Relaxed structures: GdCoAgB2

Hydrostatic pressure was applied to GdCoAgB2. The atoms and the lattice relaxed at each pressure.

GdCoAgB2 (I-4m2), at 4 GPa, spin-polarized, relaxed in PBEsol (VASP):
{"group": "I-4m2", "cell": {"a": 3.68, "c": 9.034}, "sites": [["Ag", "2c", 0, 0.5, 0.25], ["B", "4e", 0, 0, 0.4028], ["Co", "2d", 0, 0.5, 0.75], ["Gd", "2a", 0, 0, 0]]}

GdCoAgB2 (I-4m2), at 8 GPa, spin-polarized, relaxed in PBEsol (VASP):
{"group": "I-4m2", "cell": {"a": 3.651, "c": 8.989}, "sites": [["Ag", "2c", 0, 0.5, 0.25], ["B", "4e", 0, 0, 0.4027], ["Co", "2d", 0, 0.5, 0.75], ["Gd", "2a", 0, 0, 0]]}

GdCoAgB2 (I-4m2), at 12 GPa, spin-polarized, relaxed in PBEsol (VASP):
{"group": "I-4m2", "cell": {"a": 3.623, "c": 8.951}, "sites": [["Ag", "2c", 0, 0.5, 0.25], ["B", "4e", 0, 0, 0.4028], ["Co", "2d", 0, 0.5, 0.75], ["Gd", "2a", 0, 0, 0]]}

GdCoAgB2 (I-4m2), at 16 GPa, spin-polarized, relaxed in PBEsol (VASP):
{"group": "I-4m2", "cell": {"a": 3.598, "c": 8.918}, "sites": [["Ag", "2c", 0, 0.5, 0.25], ["B", "4e", 0, 0, 0.4028], ["Co", "2d", 0, 0.5, 0.75], ["Gd", "2a", 0, 0, 0]]}
